Relaxed structures: CdRhF6

One point defect at a time was put into CdRhF6: F vacancy; O interstitial. The perfect cell has 32 atoms. Its lattice was held, and the atoms relaxed.

CdRhF6 (R-3), spin-polarized, relaxed in r2SCAN+D3(BJ):
{"group": "R-3", "cell": {"a": 5.071, "c": 14.434}, "sites": [["Cd", "3a", 0, 0, 0], ["F", "18f", 0.0154, 0.313, 0.4221], ["Rh", "3b", 0, 0, 0.5]]}

A neutral F vacancy in CdRhF6 (R-3), 32-atom cell, spin-polarized, relaxed in r2SCAN:
31
Lattice="-5.1252 -2.959 4.814 0 5.918 4.814 -5.1252 2.959 -4.814" pbc="T T T"
F -6.198 1.545 -1.294
F -3.383 2.779 -1.289
F -6.041 4.564 -1.293
Cd -0.007 0.006 0.002
Cd -5.138 0.095 0.029
Cd -7.616 4.225 0.167
F -4.35 4.305 1.128
F -6.938 6.035 1.208
F -6.959 -0.1 1.272
F -1.826 -0.126 1.278
F -4.197 1.612 1.335
F -9.508 1.661 1.293
F -1.636 2.992 1.339
F -4.14 7.361 1.285
F -6.614 2.713 1.441
Rh -5.012 3.008 2.389
Rh -0.061 2.979 2.425
Rh -2.581 7.378 2.392
F -6.155 -1.455 3.514
F -3.39 -0.119 3.537
F -8.742 2.988 3.519
F -0.858 4.307 3.54
F -5.814 4.386 3.478
F -8.48 6.045 3.481
F -3.342 5.985 3.519
F -5.637 1.712 3.688
Cd -7.605 1.496 4.696
F -4.114 4.396 6.03
F -4.339 1.387 6.128
F -6.896 3.116 6.071
Rh -2.598 4.438 7.187

A neutral F vacancy in CdRhF6 (R-3), 32-atom cell, spin-polarized, relaxed in PBEsol:
31
Lattice="-5.1639 -2.9814 4.7814 0 5.9628 4.7814 -5.1639 2.9814 -4.7814" pbc="T T T"
F -6.236 1.527 -1.276
F -3.377 2.827 -1.281
F -6.087 4.627 -1.281
Cd -0.012 0.005 -0.004
Cd -5.167 0.088 0.023
Cd -7.67 4.258 0.17
F -4.409 4.321 1.128
F -1.836 -0.145 1.248
F -7.026 6.078 1.211
F -6.988 -0.116 1.279
F -4.259 1.629 1.335
F -9.594 1.658 1.282
F -1.647 3.025 1.323
F -4.149 7.44 1.262
F -6.67 2.738 1.426
Rh -5.071 3.025 2.374
Rh -0.062 2.993 2.409
Rh -2.591 7.447 2.373
F -6.201 -1.472 3.493
F -3.373 -0.119 3.498
F -8.814 2.987 3.505
F -0.849 4.34 3.52
F -5.848 4.41 3.452
F -8.55 6.104 3.473
F -3.37 6.073 3.472
F -5.687 1.74 3.672
Cd -7.675 1.512 4.683
F -6.959 3.136 6.027
F -4.147 4.452 5.977
F -4.371 1.349 6.084
Rh -2.614 4.469 7.138

A neutral F vacancy in CdRhF6 (R-3), 32-atom cell, spin-polarized, relaxed in r2SCAN+D3(BJ):
31
Lattice="-5.0706 -2.9275 4.8112 0 5.8551 4.8112 -5.0706 2.9275 -4.8112" pbc="T T T"
Cd -5.068 2.929 -4.807
F -6.125 1.559 -1.298
F -3.383 2.729 -1.28
F -5.966 4.485 -1.301
Cd -5.086 0.112 0.047
Cd -7.544 4.175 0.154
F -4.31 4.299 1.111
F -6.832 5.971 1.196
F -6.907 -0.077 1.277
F -1.821 -0.106 1.273
F -9.37 1.646 1.293
F -4.116 1.613 1.342
F -1.624 2.937 1.33
F -4.121 7.251 1.302
F -6.541 2.674 1.442
Rh -0.058 2.949 2.423
Rh -4.947 3.007 2.39
Rh -2.562 7.284 2.397
F -6.083 -1.426 3.511
F -3.39 -0.133 3.53
F -8.64 2.987 3.528
F -0.879 4.261 3.537
F -5.785 4.365 3.476
F -3.306 5.869 3.525
F -8.371 5.951 3.473
F -5.548 1.703 3.696
Cd -7.514 1.474 4.678
F -4.079 4.314 6.019
F -4.301 1.402 6.131
F -6.802 3.077 6.074
Rh -2.57 4.385 7.175

A neutral O interstitial in CdRhF6 (R-3), 32-atom cell, spin-polarized, relaxed in r2SCAN:
33
Lattice="-5.1252 -2.959 4.814 0 5.918 4.814 -5.1252 2.959 -4.814" pbc="T T T"
F -6.103 1.434 -1.297
F -5.811 4.568 -1.265
F -3.243 3.027 -1.158
Cd -7.636 4.319 0.028
F -4.304 4.092 1.21
F -4.492 6.417 1.178
F -1.828 -0.206 1.298
F -6.803 0.119 1.324
F -9.413 1.614 1.296
F -6.614 2.846 1.316
F -1.49 2.947 1.339
F -6.956 5.955 1.339
F -4.233 1.476 1.439
O -4.002 7.74 1.435
Rh -7.611 -1.225 2.446
Rh -5.026 2.867 2.448
Rh -7.697 7.317 2.438
Rh -10.196 2.97 2.452
F -6.01 -1.176 3.514
F -8.625 3.019 3.525
F -5.8 4.285 3.458
F -3.343 -0.221 3.557
F -3.441 2.934 3.576
F -0.766 4.335 3.584
F -8.443 5.991 3.596
F -3.187 6.253 3.603
F -5.744 1.62 3.682
Cd -5.255 -2.788 4.732
Cd -5.029 5.885 4.81
Cd -7.555 1.645 4.954
F -6.809 3.359 6.096
F -4.134 4.341 6.14
F -4.345 1.366 6.155

A neutral O interstitial in CdRhF6 (R-3), 32-atom cell, spin-polarized, relaxed in PBEsol:
33
Lattice="-5.1639 -2.9814 4.7814 0 5.9628 4.7814 -5.1639 2.9814 -4.7814" pbc="T T T"
F -6.164 1.447 -1.28
F -5.856 4.632 -1.218
F -3.266 3.007 -1.149
Cd -7.682 4.365 0.028
F -4.306 4.154 1.227
F -4.57 6.479 1.156
F -1.81 -0.212 1.282
F -6.854 0.083 1.327
F -9.51 1.645 1.31
F -6.625 2.882 1.318
F -1.512 2.997 1.344
F -7.024 6.006 1.328
F -4.277 1.511 1.388
O -4.003 7.796 1.41
Rh -7.679 -1.268 2.43
Rh -5.063 2.9 2.432
Rh -10.269 3.001 2.433
Rh -7.749 7.389 2.42
F -6.084 -1.232 3.511
F -3.343 -0.195 3.53
F -3.505 2.948 3.542
F -8.673 3.024 3.49
F -5.836 4.308 3.48
F -0.736 4.363 3.533
F -5.816 1.621 3.628
F -8.527 6.069 3.569
F -3.232 6.281 3.568
Cd -5.273 -2.823 4.71
Cd -5.078 5.939 4.781
Cd -7.616 1.638 4.899
F -4.356 1.359 6.078
F -6.876 3.358 6.068
F -4.148 4.404 6.1

A neutral O interstitial in CdRhF6 (R-3), 32-atom cell, spin-polarized, relaxed in r2SCAN+D3(BJ):
33
Lattice="-5.0706 -2.9275 4.8112 0 5.8551 4.8112 -5.0706 2.9275 -4.8112" pbc="T T T"
F -6.017 1.44 -1.29
F -5.741 4.483 -1.274
F -3.228 3.003 -1.145
Cd -7.564 4.278 0.025
F -4.29 4.047 1.182
F -4.423 6.334 1.158
F -1.826 -0.188 1.3
F -6.729 0.156 1.33
F -9.288 1.595 1.286
F -6.57 2.797 1.319
F -1.493 2.884 1.335
F -6.856 5.885 1.344
F -4.166 1.449 1.446
O -3.97 7.666 1.441
Rh -7.524 -1.194 2.447
Rh -4.981 2.835 2.444
Rh -10.092 2.93 2.448
Rh -7.611 7.233 2.445
F -5.771 4.247 3.446
F -5.926 -1.134 3.513
F -8.522 3.003 3.516
F -3.331 -0.224 3.562
F -3.396 2.937 3.568
F -0.792 4.275 3.585
F -8.333 5.899 3.606
F -3.129 6.172 3.594
F -5.667 1.589 3.695
Cd -5.209 -2.76 4.722
Cd -4.964 5.812 4.807
Cd -7.471 1.639 4.965
F -6.704 3.349 6.083
F -4.099 4.262 6.142
F -4.323 1.374 6.153
